Relaxed structures: GaSe

In strained GaSe, one Se atom in 16 (site 2 of 2) was replaced by As or I. All runs used one cell of 32 atoms, in which the atoms and the lattice normal to the strained plane relaxed.

GaSe (P-6m2), under -0.75% of biaxial strain in the (0001) plane, relaxed in PBE+D3(BJ) (GPAW):
{"group": "P-6m2", "cell": {"a": 3.751, "c": 15.936}, "sites": [["Ga", "2g", 0, 0, 0.0769], ["Ga", "2h", "1/3", "2/3", 0.4232], ["Se", "2h", "1/3", "2/3", 0.1519], ["Se", "2i", "2/3", "1/3", 0.348]]}

As substituting for Se (site 2 of 2) in GaSe (P-6m2), under -0.75% of biaxial strain in the (0001) plane, 1 in 16, spin-polarized, relaxed in PBE+D3(BJ) (GPAW):
{"group": "P3m1", "cell": {"a": 7.502, "c": 15.612}, "sites": [["As", "1a", 0, 0, 0.6622], ["Ga", "1b", "1/3", "2/3", 0.0768], ["Ga", "1b", "1/3", "2/3", 0.9195], ["Ga", "1c", "2/3", "1/3", 0.4228], ["Ga", "1c", "2/3", "1/3", 0.5799], ["Ga", "3d", 0.1588, 0.3177, 0.5822], ["Ga", "3d", 0.1664, 0.3327, 0.4245], ["Ga", "3d", 0.3334, 0.1667, 0.0767], ["Ga", "3d", 0.3336, 0.1668, 0.9196], ["Se", "1a", 0, 0, 0.3468], ["Se", "1c", "2/3", "1/3", 0.1532], ["Se", "1c", "2/3", "1/3", 0.8433], ["Se", "3d", 0.0008, 0.5004, 0.3472], ["Se", "3d", 0.0023, 0.5012, 0.6518], ["Se", "3d", 0.1664, 0.3328, 0.8434], ["Se", "3d", 0.1666, 0.3332, 0.153]]}

I substituting for Se (site 2 of 2) in GaSe (P-6m2), under -0.75% of biaxial strain in the (0001) plane, 1 in 16, relaxed in PBE+D3(BJ) (GPAW):
{"group": "P3m1", "cell": {"a": 7.502, "c": 16.054}, "sites": [["Ga", "1b", "1/3", "2/3", 0.0792], ["Ga", "1b", "1/3", "2/3", 0.9266], ["Ga", "1c", "2/3", "1/3", 0.422], ["Ga", "1c", "2/3", "1/3", 0.575], ["Ga", "3d", 0.168, 0.336, 0.4182], ["Ga", "3d", 0.1828, 0.3656, 0.5709], ["Ga", "3d", 0.3338, 0.1669, 0.0783], ["Ga", "3d", 0.3341, 0.1671, 0.9254], ["I", "1a", 0, 0, 0.6619], ["Se", "1a", 0, 0, 0.3459], ["Se", "1c", "2/3", "1/3", 0.1531], ["Se", "1c", "2/3", "1/3", 0.8498], ["Se", "3d", 0.1663, 0.3325, 0.1531], ["Se", "3d", 0.1672, 0.3344, 0.8512], ["Se", "3d", 0.5023, 0.0046, 0.3448], ["Se", "3d", 0.5024, 0.0047, 0.6536]]}
